Relaxed structures: SmTlS2

One point defect at a time was put into SmTlS2: Tl-on-Sm antisite; Tl vacancy. The perfect cell has 28 atoms. Its lattice was held, and the atoms relaxed.

SmTlS2 (R-3m), spin-polarized, relaxed in PBEsol:
{"group": "R-3m", "cell": {"a": 4.084, "c": 21.558}, "sites": [["S", "6c", 0, 0, 0.2348], ["Sm", "3b", 0, 0, 0.5], ["Tl", "3a", 0, 0, 0]]}

A neutral Tl-on-Sm antisite in SmTlS2 (R-3m), 28-atom cell, spin-polarized, relaxed in PBEsol:
{"group": "R-3", "cell": {"a": 10.806, "c": 21.558}, "sites": [["S", "6c", 0, 0, 0.2347], ["S", "18f", 0.0451, 0.2336, 0.4298], ["S", "18f", 0.0477, 0.2385, 0.9012], ["Sm", "18f", 0.0489, 0.2392, 0.1669], ["Tl", "3a", 0, 0, 0], ["Tl", "3b", 0, 0, 0.5], ["Tl", "18f", 0.0451, 0.2384, 0.6665]]}
